Monoclinic MgRuPb2O6 from first principles

The starting structure is a calculated one, made by putting other elements into a structure from the Materials Project or the Crystallography Open Database and relaxing it with the learned potential PET-OMat.

How was it computed?
Our DFT code relaxed the cell in PBEsol, with our DFT code's soft PAW datasets, plane waves to 420 eV, Gaussian smearing of 0.1 eV. A copy was also relaxed with the hybrid HSE06 (our DFT code) and the machine-learned potential MACE-MPA-0.

Computing times, on virtual CPUs of a shared AMD EPYC server
Method | k-points | One run
PBEsol (our DFT code) | 7×7×7 | 91 s on 1 CPU
r2SCAN (our DFT code) | 7×7×7 | 74 s on 1 CPU
MVS (VASP) | 7×7×7 | not given
HSE03 (our DFT code) | 7×7×7 | 73 s on 8 CPUs
HSE06 (our DFT code) | 7×7×7 | 77 s on 8 CPUs
HSE06 (VASP) | 4×4×4 | not given
MACE-MPA-0 | n/a | under 1 s on 1 CPU
PBEsol+DMFT (w2dynamics) | 8×8×8 | not given
One run is the wall time to compute the 10-atom cell from scratch, at fixed geometry with those k-points, plus any analysis of its bands, orbitals and charges, which differs between methods. DMFT's k-points and times are for primitive cells, which can have fewer atoms, and one run covers its bands and all the iterations of its loop.

HSE06 tends to make a metal's bands too wide and its moments too large, so a GGA is often nearer to measurement. Bulk MgRuPb2O6 was computed with parallel spins. At its relaxed geometry under PBEsol, the lower of two antiparallel starts ends within 15 meV per magnetic atom, so the true order is left open.

Where are the atoms?
The crystal is monoclinic (C2/m). Its primitive cell in fractional coordinates:
a, b, c = 5.532, 5.532, 5.622 Å; α, β, γ = 120.14°, 120.14°, 60.2°
O 0.2625 0.2625 0.1852
O 0.7375 0.7375 0.8148
O 0.7883 0.3025 0.3078
O 0.2117 0.6975 0.6922
O 0.6975 0.2117 0.6922
O 0.3025 0.7883 0.3078
Mg 0 0 0
Ru 0.5 0.5 0.5
Pb 0.2499 0.2499 0.7355
Pb 0.7501 0.7501 0.2645

What is known of its stability?
At 0 K, PBEsol finds no imaginary vibration at the zone centre, though MACE-MPA-0 finds a vibration that is very soft or unstable.

What does the calculation predict?
Formation energy (eV/atom): PBEsol gives −1.414, MACE-MPA-0 gives −1.498
Spin moment per atom (μB): PBEsol gives 0.13, HSE06 gives 0.20
Volume per atom (Å³): PBEsol gives 12.16, MACE-MPA-0 gives 12.80
Bulk modulus (GPa): PBEsol gives 136, MACE-MPA-0 gives 113

It has no band gap in PBEsol, and the states at the Fermi level are mainly Ru d and O p. It has none in HSE03 or HSE06 either. Dynamical mean-field theory (PBEsol+DMFT in w2dynamics; U = 4.8 eV and J = 0.62 eV on Ru d; a static U of 8 eV on O p) describes the paramagnet at 600 K. Such results depend on U and J, and some true Mott insulators stay metals. The paramagnet is a bad metal, in which d electrons of Ru scatter too strongly to form quasiparticles, so it has no mass enhancement. It has unscreened d moments of up to 1.2 μB.